Computed properties of KLaHfTiO6 (Pmm2)

KLaHfTiO6 was derived from KLaTi2O6 (Pmm2; itself made from BaTiO3 by substitution) by making a 2 + 2 superlattice of Ti and Hf (010) planes.

How was it computed?
The geometry is from PBEsol (VASP, 520 eV cutoff) under symmetry constraints. Single-point runs followed with the hybrid HSE06 (VASP).

Computing times, on virtual CPUs of a shared server
Method | k-points | One run
PBEsol (VASP) | 6×6×2 | 2.9 min on 6 CPUs
HSE06 (VASP) | 3×3×1 | 6.1 min on 8 CPUs
One run is the wall time to compute the 20-atom cell from scratch, at fixed geometry with those k-points, plus any analysis of its bands, orbitals and charges, which differs between methods.

The HSE06 k-mesh misses a band edge, which was reached by a step of 0.27 eV along the PBEsol bands.

Where are the atoms?
The crystal is orthorhombic (Pmm2). Its primitive cell in extended XYZ format, in Å:
20
Lattice="0 -3.9873 0 -4.0325 0 0 0 0 -15.937" pbc="T T T"
O -0.247 -1.994 -10.321
O -0.283 -1.994 -2.089
O -0.263 0 0
O -0.263 0 -7.969
O -2.28 0 -10.293
O -2.25 0 -2.087
O -0.283 -1.994 -13.848
O -0.247 -1.994 -5.616
O -0.144 0 -12.122
O -0.144 0 -3.815
O -2.25 0 -13.85
O -2.28 0 -5.644
K -2.374 -1.994 0
K -2.297 -1.994 -7.969
Hf -0.286 0 -10
Hf -0.286 0 -5.937
Ti -0.413 0 -1.893
Ti -0.413 0 -14.044
La -2.468 -1.994 -12.144
La -2.468 -1.994 -3.794

What is known of its stability?
At 0 K, the machine-learned potential SevenNet-0+D3(BJ) finds it unstable, with imaginary vibration at the zone centre (down to 83i cm⁻¹).

What does the calculation predict?
Band gap (eV): PBEsol gives 2.24, HSE06 gives 3.80
Formation energy (eV/atom): PBEsol gives −3.286
Volume per atom (Å³): PBEsol gives 12.81
Harmonic-mean electron mass (m_e): PBEsol gives 1.051

In PBEsol the gap is indirect; the valence edge is mainly O p; the conduction edge is mainly Ti d.